Relaxed structures: Ga7AlP7As

One point defect at a time was put into Ga7AlP7As: P vacancy (site 5 of 7); P vacancy (site 6 of 7); P-on-Ga antisite (site 3 of 7). The perfect cell has 32 atoms. Its lattice was held, and the atoms relaxed.

Ga7AlP7As (Cm), relaxed in r2SCAN+D3(BJ)-ATM:
{"group": "Cm", "cell": {"a": 25.32, "b": 3.864, "c": 6.688, "beta": 95.01}, "sites": [["Al", "2a", 0.4973, 0.5, 0.9993], ["As", "2a", 0.0936, 0, 0.0313], ["Ga", "2a", 0.0001, 0.5, 0.5004], ["Ga", "2a", 0.126, 0, 0.3819], ["Ga", "2a", 0.127, 0.5, 0.8689], ["Ga", "2a", 0.2495, 0.5, 0.25], ["Ga", "2a", 0.2513, 0, 0.7501], ["Ga", "2a", 0.3741, 0, 0.1263], ["Ga", "2a", 0.3749, 0.5, 0.6232], ["P", "2a", 0.0939, 0.5, 0.5311], ["P", "2a", 0.2192, 0, 0.4081], ["P", "2a", 0.2201, 0.5, 0.9049], ["P", "2a", 0.3429, 0.5, 0.2811], ["P", "2a", 0.3445, 0, 0.7812], ["P", "2a", 0.4675, 0, 0.1579], ["P", "2a", 0.4683, 0.5, 0.6543]]}

A neutral P vacancy (site 5 of 7) in Ga7AlP7As (Cm), 32-atom cell, spin-polarized, relaxed in r2SCAN:
31
Lattice="0 7.7546 0 0.5927 -3.8773 -6.6889 -12.7008 -1.9387 0.0038" pbc="T T T"
Al -12.111 1.946 -6.631
As -9.756 -1.934 -6.462
As -9.666 1.959 -6.256
Ga -2.738 -1.97 -5.93
Ga -2.68 1.949 -5.865
P -0.35 -1.938 -5.646
P -0.323 1.946 -5.621
Ga -5.838 -0.218 -5.16
Ga -5.999 3.839 -5.046
P -3.54 -0.009 -4.824
P -3.625 3.861 -4.832
Ga -9.175 -1.905 -4.106
P -6.813 -1.955 -3.954
Ga -8.732 2.006 -3.902
Ga -12.358 0.032 -3.333
Ga -12.393 3.873 -3.345
P -9.973 0.064 -3.105
P -10.001 3.894 -3.087
Ga -2.934 0.014 -2.513
Ga -2.981 3.858 -2.548
P -0.542 0.018 -2.28
P -0.617 3.882 -2.312
Ga -6.423 1.929 -1.902
Ga -6.165 -1.913 -1.666
P -3.969 1.933 -1.563
P -3.811 5.816 -1.484
Ga -9.434 -0.043 -0.831
Ga -9.449 3.942 -0.807
P -7.093 0.006 -0.657
P -7.09 3.888 -0.684
Al -0.076 3.882 -0.001

A neutral P vacancy (site 5 of 7) in Ga7AlP7As (Cm), 32-atom cell, spin-polarized, relaxed in PBEsol:
31
Lattice="0 7.7383 0 0.5873 -3.8691 -6.671 -12.6776 -1.9346 -0.0045" pbc="T T T"
Al -12.091 1.943 -6.622
As -9.741 -1.932 -6.456
As -9.646 1.957 -6.224
Ga -2.753 -1.97 -5.915
Ga -2.683 1.945 -5.85
P -0.366 -1.936 -5.631
P -0.329 1.943 -5.605
Ga -5.841 -0.207 -5.141
Ga -6.014 3.808 -5.024
P -3.539 -0.009 -4.81
P -3.639 3.847 -4.819
Ga -9.166 -1.896 -4.101
P -6.81 -1.957 -3.944
Ga -8.666 2.012 -3.89
Ga -12.368 3.861 -3.35
Ga -12.328 0.038 -3.336
P -9.946 0.081 -3.115
P -9.978 3.882 -3.092
Ga -2.921 0.014 -2.507
Ga -2.978 3.848 -2.544
P -0.53 0.019 -2.28
P -0.619 3.874 -2.311
Ga -6.409 1.925 -1.907
Ga -6.153 -1.908 -1.664
P -3.968 1.927 -1.562
P -3.802 5.803 -1.483
Ga -9.42 -0.05 -0.843
Ga -9.437 3.94 -0.814
P -7.082 0.008 -0.659
P -7.079 3.88 -0.691
Al -0.08 3.872 -0.003

A neutral P vacancy (site 5 of 7) in Ga7AlP7As (Cm), 32-atom cell, spin-polarized, relaxed in r2SCAN+D3(BJ)-ATM:
31
Lattice="0 7.7279 0 0.5865 -3.8639 -6.6619 -12.6602 -1.932 -0.0045" pbc="T T T"
Al -12.074 1.941 -6.611
As -9.732 -1.928 -6.443
As -9.637 1.954 -6.23
Ga -2.742 -1.966 -5.908
Ga -2.676 1.944 -5.843
P -0.36 -1.932 -5.624
P -0.326 1.941 -5.599
Ga -5.825 -0.215 -5.141
Ga -5.998 3.806 -5.02
P -3.533 -0.008 -4.806
P -3.627 3.844 -4.813
Ga -9.15 -1.895 -4.095
P -6.796 -1.952 -3.943
Ga -8.679 2.006 -3.892
Ga -12.314 0.035 -3.33
Ga -12.354 3.858 -3.342
P -9.937 0.073 -3.104
P -9.968 3.879 -3.084
Ga -2.921 0.014 -2.505
Ga -2.973 3.844 -2.541
P -0.535 0.019 -2.272
P -0.617 3.869 -2.304
Ga -6.403 1.921 -1.902
Ga -6.146 -1.905 -1.664
P -3.96 1.926 -1.561
P -3.799 5.796 -1.481
Ga -9.405 -0.043 -0.836
Ga -9.422 3.93 -0.81
P -7.071 0.006 -0.657
P -7.068 3.875 -0.687
Al -0.078 3.868 -0.001

A neutral P vacancy (site 6 of 7) in Ga7AlP7As (Cm), 32-atom cell, relaxed in r2SCAN:
31
Lattice="0 7.7546 0 0.5927 -3.8773 -6.6889 -12.7008 -1.9387 0.0038" pbc="T T T"
Al 0.498 -3.873 -6.682
Al 0.448 -0.091 -6.677
As -9.789 -1.949 -6.471
As -9.762 1.958 -6.476
Ga -2.606 1.703 -5.937
Ga -2.963 -2.143 -5.756
P -0.497 -2.014 -5.605
P -0.302 1.909 -5.621
Ga -5.552 -3.701 -5.022
Ga -5.951 0.089 -5.008
P -3.606 -0.038 -4.784
Ga -9.066 2.004 -4.153
Ga -9.104 -1.934 -4.141
P -6.731 -1.888 -3.964
P -6.681 2.1 -4.02
Ga 0.276 5.793 -3.355
Ga -12.36 -0.005 -3.315
P -9.961 0.036 -3.131
P -10.048 3.895 -3.139
Ga -2.951 0.024 -2.508
Ga -3.012 3.834 -2.545
P -0.589 -0.008 -2.309
P -0.632 3.855 -2.317
Ga -6.201 -1.903 -1.662
Ga -6.184 1.967 -1.72
P -3.836 5.811 -1.483
P -3.851 1.93 -1.442
Ga -9.431 3.88 -0.869
Ga -9.357 0.016 -0.845
P -6.994 0.048 -0.601
P -7.075 3.897 -0.638

A neutral P vacancy (site 6 of 7) in Ga7AlP7As (Cm), 32-atom cell, relaxed in PBEsol:
31
Lattice="0 7.7383 0 0.5873 -3.8691 -6.671 -12.6776 -1.9346 -0.0045" pbc="T T T"
Al 0.487 -3.862 -6.664
Al 0.422 -0.1 -6.656
As -9.785 -1.947 -6.46
As -9.748 1.956 -6.466
Ga -2.615 1.717 -5.911
Ga -2.985 -2.166 -5.726
P -0.527 -2.017 -5.583
P -0.307 1.906 -5.601
Ga -5.512 -3.688 -5.016
Ga -5.947 0.093 -4.998
P -3.608 -0.046 -4.776
Ga -9.085 -1.933 -4.138
Ga -9.044 2.004 -4.148
P -6.714 -1.888 -3.963
P -6.661 2.111 -4.022
Ga -12.329 -0.005 -3.313
Ga 0.274 5.781 -3.348
P -9.932 0.037 -3.131
P -10.032 3.888 -3.14
Ga -2.951 0.027 -2.506
Ga -3.008 3.826 -2.548
P -0.589 -0.007 -2.308
P -0.632 3.846 -2.315
Ga -6.191 -1.9 -1.664
Ga -6.171 1.963 -1.726
P -3.828 5.8 -1.484
P -3.843 1.927 -1.432
Ga -9.416 3.87 -0.875
Ga -9.332 0.018 -0.848
P -6.973 0.05 -0.6
P -7.063 3.887 -0.643

A neutral P vacancy (site 6 of 7) in Ga7AlP7As (Cm), 32-atom cell, relaxed in r2SCAN+D3(BJ)-ATM:
31
Lattice="0 7.7279 0 0.5865 -3.8639 -6.6619 -12.6602 -1.932 -0.0045" pbc="T T T"
Al 0.491 -3.86 -6.654
Al 0.433 -0.095 -6.648
As -9.769 -1.944 -6.451
As -9.736 1.953 -6.456
Ga -2.605 1.703 -5.91
Ga -2.97 -2.148 -5.729
P -0.512 -2.012 -5.579
P -0.306 1.903 -5.596
Ga -5.512 -3.682 -5.008
Ga -5.937 0.092 -4.992
P -3.6 -0.04 -4.767
Ga -9.075 -1.929 -4.131
Ga -9.034 2 -4.143
P -6.709 -1.883 -3.956
P -6.655 2.103 -4.014
Ga -12.316 -0.006 -3.309
Ga 0.272 5.771 -3.342
P -9.924 0.037 -3.126
P -10.019 3.882 -3.134
Ga -2.944 0.024 -2.5
Ga -3.005 3.819 -2.546
P -0.588 -0.008 -2.301
P -0.632 3.84 -2.309
Ga -6.183 -1.896 -1.66
Ga -6.166 1.961 -1.721
P -3.825 5.791 -1.48
P -3.84 1.924 -1.437
Ga -9.404 3.866 -0.872
Ga -9.324 0.017 -0.845
P -6.968 0.05 -0.6
P -7.056 3.884 -0.641

A neutral P-on-Ga antisite (site 3 of 7) in Ga7AlP7As (Cm), 32-atom cell, relaxed in r2SCAN:
32
Lattice="0 7.7546 0 0.5927 -3.8773 -6.6889 -12.7008 -1.9387 0.0038" pbc="T T T"
As -9.764 -1.943 -6.479
As -9.736 1.939 -6.473
Ga -2.713 -1.93 -5.848
Ga -2.715 1.934 -5.848
P -0.349 -1.95 -5.628
P -0.35 1.952 -5.628
P -5.971 -3.855 -5.021
Ga -5.901 -0.002 -5.023
P -3.561 0.001 -4.801
P -3.686 3.883 -4.815
Ga -9.114 -1.947 -4.138
Ga -9.101 1.941 -4.132
P -6.739 -1.917 -3.939
P -6.732 1.913 -3.939
Ga -12.389 0.002 -3.34
Ga -12.396 3.875 -3.34
P -10.009 0 -3.134
P -10.022 3.873 -3.136
Ga -2.939 0 -2.517
Ga -2.986 3.879 -2.512
P -0.584 0 -2.31
P -0.618 3.877 -2.326
Ga -6.152 1.946 -1.663
Ga -6.159 5.802 -1.66
P -3.814 1.935 -1.463
P -3.819 5.821 -1.463
Ga -9.379 0.001 -0.868
Ga -9.396 3.872 -0.873
P -7.012 -0.001 -0.663
P -7.049 3.87 -0.632
Al -0.064 0.001 -0.002
Al -0.104 3.878 -0.007

A neutral P-on-Ga antisite (site 3 of 7) in Ga7AlP7As (Cm), 32-atom cell, relaxed in PBEsol:
32
Lattice="0 7.7383 0 0.5873 -3.8691 -6.671 -12.6776 -1.9346 -0.0045" pbc="T T T"
As -9.758 -1.939 -6.468
As -9.72 1.94 -6.464
Ga -2.721 -1.932 -5.829
Ga -2.718 1.932 -5.83
P -0.362 -1.95 -5.607
P -0.36 1.949 -5.608
P -5.978 -3.861 -5.016
Ga -5.892 -0.002 -5.013
P -3.559 0 -4.788
P -3.699 3.869 -4.803
Ga -9.098 -1.943 -4.134
Ga -9.081 1.945 -4.128
P -6.727 -1.923 -3.937
P -6.714 1.924 -3.936
Ga -12.358 0.003 -3.34
Ga -12.374 3.865 -3.338
P -9.983 0.003 -3.137
P -10.007 3.867 -3.134
Ga -2.93 -0.001 -2.511
Ga -2.981 3.869 -2.511
P -0.58 0.002 -2.309
P -0.619 3.866 -2.326
Ga -6.133 1.947 -1.66
Ga -6.141 5.788 -1.659
P -3.801 1.93 -1.459
P -3.807 5.807 -1.46
Ga -9.359 0.007 -0.877
Ga -9.38 3.863 -0.877
P -6.998 0.002 -0.666
P -7.036 3.865 -0.634
Al -0.068 0.001 -0.002
Al -0.119 3.868 -0.007

A neutral P-on-Ga antisite (site 3 of 7) in Ga7AlP7As (Cm), 32-atom cell, relaxed in r2SCAN+D3(BJ)-ATM:
32
Lattice="0 7.7279 0 0.5865 -3.8639 -6.6619 -12.6602 -1.932 -0.0045" pbc="T T T"
As -9.74 -1.938 -6.457
As -9.709 1.931 -6.448
Ga -2.709 -1.92 -5.828
Ga -2.716 1.932 -5.827
P -0.353 -1.942 -5.606
P -0.357 1.948 -5.605
P -5.951 -3.82 -5.025
Ga -5.889 -0.002 -5.004
P -3.556 0.004 -4.783
P -3.683 3.878 -4.806
Ga -9.084 -1.946 -4.126
Ga -9.07 1.929 -4.116
P -6.713 -1.92 -3.93
P -6.714 1.906 -3.924
Ga -12.347 0.001 -3.334
Ga -12.358 3.862 -3.335
P -9.975 -0.006 -3.125
P -9.993 3.855 -3.128
Ga -2.931 0.002 -2.51
Ga -2.984 3.867 -2.51
P -0.583 0 -2.303
P -0.621 3.864 -2.323
Ga -6.133 1.939 -1.659
Ga -6.142 5.776 -1.656
P -3.803 1.93 -1.462
P -3.808 5.801 -1.461
Ga -9.345 -0.002 -0.865
Ga -9.366 3.858 -0.873
P -6.982 -0.003 -0.659
P -7.027 3.852 -0.629
Al -0.064 0.002 -0.002
Al -0.108 3.866 -0.009
